Relaxed structures: ZrSi2

Biaxial strain was applied to ZrSi2 in the (010) plane. Positive strain is tensile. The atoms and the rest of the lattice relaxed, so that the only stress is the imposed one.

ZrSi2 (Cmcm), relaxed in r2SCAN (VASP):
{"group": "Cmcm", "cell": {"a": 3.688, "b": 14.872, "c": 3.665}, "sites": [["Si", "4c", 0, 0.2503, 0.75], ["Si", "4c", 0, 0.4485, 0.25], ["Zr", "4c", 0, 0.106, 0.25]]}

ZrSi2 (Cmcm), -1% biaxial strain in the (010) plane, relaxed in r2SCAN (VASP):
{"group": "Cmcm", "cell": {"a": 3.651, "b": 14.989, "c": 3.628}, "sites": [["Si", "4c", 0, 0.2503, 0.75], ["Si", "4c", 0, 0.4489, 0.25], ["Zr", "4c", 0, 0.1064, 0.25]]}

ZrSi2 (Cmcm), -1% biaxial strain in the (010) plane, relaxed in PBEsol (VASP):
{"group": "Cmcm", "cell": {"a": 3.639, "b": 14.691, "c": 3.622}, "sites": [["Si", "4c", 0, 0.2502, 0.25], ["Si", "4c", 0, 0.4467, 0.75], ["Zr", "4c", 0, 0.1052, 0.75]]}

ZrSi2 (Cmcm), +1% biaxial strain in the (010) plane, relaxed in r2SCAN (VASP):
{"group": "Cmcm", "cell": {"a": 3.725, "b": 14.755, "c": 3.701}, "sites": [["Si", "4c", 0, 0.2503, 0.25], ["Si", "4c", 0, 0.448, 0.75], ["Zr", "4c", 0, 0.1055, 0.75]]}

ZrSi2 (Cmcm), +1% biaxial strain in the (010) plane, relaxed in PBEsol (VASP):
{"group": "Cmcm", "cell": {"a": 3.713, "b": 14.461, "c": 3.695}, "sites": [["Si", "4c", 0, 0.2502, 0.25], ["Si", "4c", 0, 0.4455, 0.75], ["Zr", "4c", 0, 0.1043, 0.75]]}

ZrSi2 (Cmcm), +2% biaxial strain in the (010) plane, relaxed in r2SCAN (VASP):
{"group": "Cmcm", "cell": {"a": 3.762, "b": 14.651, "c": 3.738}, "sites": [["Si", "4c", 0, 0.2502, 0.25], ["Si", "4c", 0, 0.4476, 0.75], ["Zr", "4c", 0, 0.1052, 0.75]]}

ZrSi2 (Cmcm), +2% biaxial strain in the (010) plane, relaxed in PBEsol (VASP):
{"group": "Cmcm", "cell": {"a": 3.75, "b": 14.351, "c": 3.731}, "sites": [["Si", "4c", 0, 0.2502, 0.75], ["Si", "4c", 0, 0.445, 0.25], ["Zr", "4c", 0, 0.1039, 0.25]]}

ZrSi2 (Cmcm), +2% biaxial strain in the (010) plane, other dimensions held, relaxed in r2SCAN (VASP):
{"group": "Cmcm", "cell": {"a": 3.762, "b": 14.872, "c": 3.738}, "sites": [["Si", "4c", 0, 0.2503, 0.25], ["Si", "4c", 0, 0.4484, 0.75], ["Zr", "4c", 0, 0.1058, 0.75]]}

ZrSi2 (Cmcm), +2% biaxial strain in the (010) plane, other dimensions held, relaxed in PBEsol (VASP):
{"group": "Cmcm", "cell": {"a": 3.75, "b": 14.574, "c": 3.731}, "sites": [["Si", "4c", 0, 0.2502, 0.75], ["Si", "4c", 0, 0.4459, 0.25], ["Zr", "4c", 0, 0.1045, 0.25]]}
